Relaxed structures: LaYAl2

In LaYAl2, one Al atom in 16 was replaced by Ni, Zn or Pb. All runs used one cell of 32 atoms, in which the atoms and the lattice relaxed.

LaYAl2 (Fm-3m), relaxed in r2SCAN (our DFT code):
{"group": "Fm-3m", "cell": {"a": 7.412}, "sites": [["Al", "8c", 0.25, 0.25, 0.25], ["La", "4a", 0, 0, 0], ["Y", "4b", 0, 0, 0.5]]}

LaYAl2 (Fm-3m), relaxed in BEEF-vdW (VASP):
{"group": "Fm-3m", "cell": {"a": 7.404}, "sites": [["Al", "8c", 0.25, 0.25, 0.25], ["La", "4a", 0, 0, 0], ["Y", "4b", 0, 0, 0.5]]}

LaYAl2 (Fm-3m), relaxed in r2SCAN+rVV10 (our DFT code):
{"group": "Fm-3m", "cell": {"a": 7.387}, "sites": [["Al", "8c", 0.25, 0.25, 0.25], ["La", "4a", 0, 0, 0], ["Y", "4b", 0, 0, 0.5]]}

LaYAl2 (Fm-3m), relaxed in HSE06 (our DFT code):
{"group": "Fm-3m", "cell": {"a": 7.395}, "sites": [["Al", "8c", 0.25, 0.25, 0.25], ["La", "4a", 0, 0, 0], ["Y", "4b", 0, 0, 0.5]]}

Ni substituting for Al in LaYAl2 (Fm-3m), 1 in 16, relaxed in r2SCAN (our DFT code):
{"group": "F-43m", "cell": {"a": 14.787}, "sites": [["Al", "4b", 0, 0, 0.5], ["Al", "4c", 0.25, 0.25, 0.25], ["Al", "4d", 0.25, 0.25, 0.75], ["Al", "24f", 0, 0, 0.2526], ["Al", "24g", 0.0008, 0.25, 0.25], ["La", "16e", 0.1218, 0.1218, 0.1218], ["La", "16e", 0.1269, 0.1269, 0.6269], ["Ni", "4a", 0, 0, 0], ["Y", "16e", 0.1212, 0.1212, 0.8788], ["Y", "16e", 0.1256, 0.1256, 0.3744]]}

Ni substituting for Al in LaYAl2 (Fm-3m), 1 in 16, relaxed in PBEsol (our DFT code):
{"group": "F-43m", "cell": {"a": 14.596}, "sites": [["Al", "4b", 0, 0, 0.5], ["Al", "4c", 0.25, 0.25, 0.25], ["Al", "4d", 0.25, 0.25, 0.75], ["Al", "24f", 0, 0, 0.2532], ["Al", "24g", 0.0007, 0.25, 0.25], ["La", "16e", 0.1216, 0.1216, 0.1216], ["La", "16e", 0.1268, 0.1268, 0.6268], ["Ni", "4a", 0, 0, 0], ["Y", "16e", 0.1209, 0.1209, 0.8791], ["Y", "16e", 0.1255, 0.1255, 0.3745]]}

Ni substituting for Al in LaYAl2 (Fm-3m), 1 in 16, relaxed in BEEF-vdW (VASP):
{"group": "F-43m", "cell": {"a": 14.779}, "sites": [["Al", "4b", 0, 0, 0.5], ["Al", "4c", 0.25, 0.25, 0.25], ["Al", "4d", 0.25, 0.25, 0.75], ["Al", "24f", 0, 0, 0.2523], ["Al", "24g", 0.0006, 0.25, 0.25], ["La", "16e", 0.1222, 0.1222, 0.1222], ["La", "16e", 0.1265, 0.1265, 0.6265], ["Ni", "4a", 0, 0, 0], ["Y", "16e", 0.1218, 0.1218, 0.8782], ["Y", "16e", 0.1255, 0.1255, 0.3745]]}

Ni substituting for Al in LaYAl2 (Fm-3m), 1 in 16, relaxed in r2SCAN+rVV10 (our DFT code):
{"group": "F-43m", "cell": {"a": 14.735}, "sites": [["Al", "4b", 0, 0, 0.5], ["Al", "4c", 0.25, 0.25, 0.25], ["Al", "4d", 0.25, 0.25, 0.75], ["Al", "24f", 0, 0, 0.2527], ["Al", "24g", 0.0008, 0.25, 0.25], ["La", "16e", 0.1217, 0.1217, 0.1217], ["La", "16e", 0.1269, 0.1269, 0.6269], ["Ni", "4a", 0, 0, 0], ["Y", "16e", 0.1211, 0.1211, 0.8789], ["Y", "16e", 0.1256, 0.1256, 0.3744]]}

Ni substituting for Al in LaYAl2 (Fm-3m), 1 in 16, relaxed in HSE06 (our DFT code):
{"group": "F-43m", "cell": {"a": 14.763}, "sites": [["Al", "4b", 0, 0, 0.5], ["Al", "4c", 0.25, 0.25, 0.25], ["Al", "4d", 0.25, 0.25, 0.75], ["Al", "24f", 0, 0, 0.2519], ["Al", "24g", 0.001, 0.25, 0.25], ["La", "16e", 0.122, 0.122, 0.122], ["La", "16e", 0.1268, 0.1268, 0.6268], ["Ni", "4a", 0, 0, 0], ["Y", "16e", 0.1214, 0.1214, 0.8786], ["Y", "16e", 0.1253, 0.1253, 0.3747]]}

Zn substituting for Al in LaYAl2 (Fm-3m), 1 in 16, relaxed in r2SCAN (our DFT code):
{"group": "F-43m", "cell": {"a": 14.819}, "sites": [["Al", "4b", 0, 0, 0.5], ["Al", "4c", 0.25, 0.25, 0.25], ["Al", "4d", 0.25, 0.25, 0.75], ["Al", "24f", 0, 0, 0.2497], ["Al", "24g", 0.0005, 0.25, 0.25], ["La", "16e", 0.1239, 0.1239, 0.1239], ["La", "16e", 0.1253, 0.1253, 0.6253], ["Y", "16e", 0.1241, 0.1241, 0.8759], ["Y", "16e", 0.1253, 0.1253, 0.3747], ["Zn", "4a", 0, 0, 0]]}

Zn substituting for Al in LaYAl2 (Fm-3m), 1 in 16, relaxed in PBEsol (our DFT code):
{"group": "F-43m", "cell": {"a": 14.628}, "sites": [["Al", "4b", 0, 0, 0.5], ["Al", "4c", 0.25, 0.25, 0.25], ["Al", "4d", 0.25, 0.25, 0.75], ["Al", "24f", 0, 0, 0.25], ["Al", "24g", 0.0005, 0.25, 0.25], ["La", "16e", 0.1239, 0.1239, 0.1239], ["La", "16e", 0.1254, 0.1254, 0.6254], ["Y", "16e", 0.1238, 0.1238, 0.8762], ["Y", "16e", 0.1253, 0.1253, 0.3747], ["Zn", "4a", 0, 0, 0]]}

Zn substituting for Al in LaYAl2 (Fm-3m), 1 in 16, relaxed in BEEF-vdW (VASP):
{"group": "F-43m", "cell": {"a": 14.809}, "sites": [["Al", "4b", 0, 0, 0.5], ["Al", "4c", 0.25, 0.25, 0.25], ["Al", "4d", 0.25, 0.25, 0.75], ["Al", "24f", 0, 0, 0.2495], ["Al", "24g", 0.0005, 0.25, 0.25], ["La", "16e", 0.1242, 0.1242, 0.1242], ["La", "16e", 0.1253, 0.1253, 0.6253], ["Y", "16e", 0.1244, 0.1244, 0.8756], ["Y", "16e", 0.1252, 0.1252, 0.3748], ["Zn", "4a", 0, 0, 0]]}

Zn substituting for Al in LaYAl2 (Fm-3m), 1 in 16, relaxed in r2SCAN+rVV10 (our DFT code):
{"group": "F-43m", "cell": {"a": 14.767}, "sites": [["Al", "4b", 0, 0, 0.5], ["Al", "4c", 0.25, 0.25, 0.25], ["Al", "4d", 0.25, 0.25, 0.75], ["Al", "24f", 0, 0, 0.2498], ["Al", "24g", 0.0005, 0.25, 0.25], ["La", "16e", 0.1238, 0.1238, 0.1238], ["La", "16e", 0.1253, 0.1253, 0.6253], ["Y", "16e", 0.124, 0.124, 0.876], ["Y", "16e", 0.1253, 0.1253, 0.3747], ["Zn", "4a", 0, 0, 0]]}

Zn substituting for Al in LaYAl2 (Fm-3m), 1 in 16, relaxed in HSE06 (our DFT code):
{"group": "F-43m", "cell": {"a": 14.79}, "sites": [["Al", "4b", 0, 0, 0.5], ["Al", "4c", 0.25, 0.25, 0.25], ["Al", "4d", 0.25, 0.25, 0.75], ["Al", "24f", 0, 0, 0.2491], ["Al", "24g", 0.0004, 0.25, 0.25], ["La", "16e", 0.1242, 0.1242, 0.1242], ["La", "16e", 0.1251, 0.1251, 0.6251], ["Y", "16e", 0.1244, 0.1244, 0.8756], ["Y", "16e", 0.1252, 0.1252, 0.3748], ["Zn", "4a", 0, 0, 0]]}

Pb substituting for Al in LaYAl2 (Fm-3m), 1 in 16, relaxed in r2SCAN (our DFT code):
{"group": "F-43m", "cell": {"a": 14.901}, "sites": [["Al", "4b", 0, 0, 0.5], ["Al", "4c", 0.25, 0.25, 0.25], ["Al", "4d", 0.25, 0.25, 0.75], ["Al", "24f", 0, 0, 0.2511], ["Al", "24g", 0.0004, 0.25, 0.75], ["La", "16e", 0.1249, 0.1249, 0.6249], ["La", "16e", 0.1277, 0.1277, 0.1277], ["Pb", "4a", 0, 0, 0], ["Y", "16e", 0.1246, 0.1246, 0.3754], ["Y", "16e", 0.1265, 0.1265, 0.8735]]}

Pb substituting for Al in LaYAl2 (Fm-3m), 1 in 16, relaxed in PBEsol (our DFT code):
{"group": "F-43m", "cell": {"a": 14.705}, "sites": [["Al", "4b", 0, 0, 0.5], ["Al", "4c", 0.25, 0.25, 0.25], ["Al", "4d", 0.25, 0.25, 0.75], ["Al", "24f", 0, 0, 0.2509], ["Al", "24g", 0.0004, 0.25, 0.75], ["La", "16e", 0.1249, 0.1249, 0.6249], ["La", "16e", 0.1277, 0.1277, 0.1277], ["Pb", "4a", 0, 0, 0], ["Y", "16e", 0.1246, 0.1246, 0.3754], ["Y", "16e", 0.1267, 0.1267, 0.8733]]}

Pb substituting for Al in LaYAl2 (Fm-3m), 1 in 16, relaxed in BEEF-vdW (VASP):
{"group": "F-43m", "cell": {"a": 14.887}, "sites": [["Al", "4b", 0, 0, 0.5], ["Al", "4c", 0.25, 0.25, 0.25], ["Al", "4d", 0.25, 0.25, 0.75], ["Al", "24f", 0, 0, 0.2502], ["Al", "24g", 0.0006, 0.25, 0.75], ["La", "16e", 0.1244, 0.1244, 0.6244], ["La", "16e", 0.1283, 0.1283, 0.1283], ["Pb", "4a", 0, 0, 0], ["Y", "16e", 0.1245, 0.1245, 0.3755], ["Y", "16e", 0.1272, 0.1272, 0.8728]]}

Pb substituting for Al in LaYAl2 (Fm-3m), 1 in 16, relaxed in r2SCAN+rVV10 (our DFT code):
{"group": "F-43m", "cell": {"a": 14.848}, "sites": [["Al", "4b", 0, 0, 0.5], ["Al", "4c", 0.25, 0.25, 0.25], ["Al", "4d", 0.25, 0.25, 0.75], ["Al", "24f", 0, 0, 0.251], ["Al", "24g", 0.0004, 0.25, 0.75], ["La", "16e", 0.1249, 0.1249, 0.6249], ["La", "16e", 0.1276, 0.1276, 0.1276], ["Pb", "4a", 0, 0, 0], ["Y", "16e", 0.1246, 0.1246, 0.3754], ["Y", "16e", 0.1265, 0.1265, 0.8735]]}

Pb substituting for Al in LaYAl2 (Fm-3m), 1 in 16, relaxed in HSE06 (our DFT code):
{"group": "F-43m", "cell": {"a": 14.87}, "sites": [["Al", "4b", 0, 0, 0.5], ["Al", "4c", 0.25, 0.25, 0.25], ["Al", "4d", 0.25, 0.25, 0.75], ["Al", "24f", 0, 0, 0.2509], ["Al", "24g", 0.0005, 0.25, 0.75], ["La", "16e", 0.125, 0.125, 0.625], ["La", "16e", 0.1278, 0.1278, 0.1278], ["Pb", "4a", 0, 0, 0], ["Y", "16e", 0.1245, 0.1245, 0.3755], ["Y", "16e", 0.1264, 0.1264, 0.8736]]}
